Relaxed structures: LiCl

In LiCl, a fraction x of the Cl atoms was replaced by I. Every composition used one cell of 8 atoms with 4 of these sites, and the atoms and the lattice relaxed.

Li4ICl3 (Pm-3m), unstable to distortion according to a learned potential, relaxed in PBEsol (Quantum ESPRESSO):
{"group": "Pm-3m", "cell": {"a": 5.341}, "sites": [["Cl", "3d", 0, 0, 0.5], ["I", "1b", 0.5, 0.5, 0.5], ["Li", "1a", 0, 0, 0], ["Li", "3c", 0, 0.5, 0.5]]}

Li4ICl3 (Pm-3m), unstable to distortion according to a learned potential, relaxed in r2SCAN (VASP):
{"group": "Pm-3m", "cell": {"a": 5.405}, "sites": [["Cl", "3d", 0, 0, 0.5], ["I", "1b", 0.5, 0.5, 0.5], ["Li", "1a", 0, 0, 0], ["Li", "3c", 0, 0.5, 0.5]]}

Li2ICl (P4/mmm), relaxed in PBEsol (Quantum ESPRESSO):
{"group": "P4/mmm", "cell": {"a": 3.955, "c": 5.509}, "sites": [["Cl", "1c", 0.5, 0.5, 0], ["I", "1b", 0, 0, 0.5], ["Li", "1a", 0, 0, 0], ["Li", "1d", 0.5, 0.5, 0.5]]}

Li2ICl (P4/mmm), relaxed in r2SCAN (VASP):
{"group": "P4/mmm", "cell": {"a": 4.017, "c": 5.576}, "sites": [["Cl", "1c", 0.5, 0.5, 0], ["I", "1b", 0, 0, 0.5], ["Li", "1a", 0, 0, 0], ["Li", "1d", 0.5, 0.5, 0.5]]}

Li4I3Cl (Pm-3m), unstable to distortion according to a learned potential, relaxed in PBEsol (Quantum ESPRESSO):
{"group": "Pm-3m", "cell": {"a": 5.75}, "sites": [["Cl", "1a", 0, 0, 0], ["I", "3c", 0, 0.5, 0.5], ["Li", "1b", 0.5, 0.5, 0.5], ["Li", "3d", 0, 0, 0.5]]}

Li4I3Cl (Pm-3m), unstable to distortion according to a learned potential, relaxed in r2SCAN (VASP):
{"group": "Pm-3m", "cell": {"a": 5.847}, "sites": [["Cl", "1a", 0, 0, 0], ["I", "3c", 0, 0.5, 0.5], ["Li", "1b", 0.5, 0.5, 0.5], ["Li", "3d", 0, 0, 0.5]]}
